Relaxed structures: LiIO3

In LiIO3, a fraction x of the Li atoms was replaced by Ag. Every composition used one cell of 10 atoms with 2 of these sites, and the atoms and the lattice relaxed.

AgIO3 (P63), relaxed in PBE (VASP):
{"group": "P6_3", "cell": {"a": 6.007, "c": 5.754}, "sites": [["Ag", "2a", 0, 0, 0.0816], ["I", "2b", "1/3", "2/3", 0.9857], ["O", "6c", 0.0809, 0.7052, 0.8411]]}
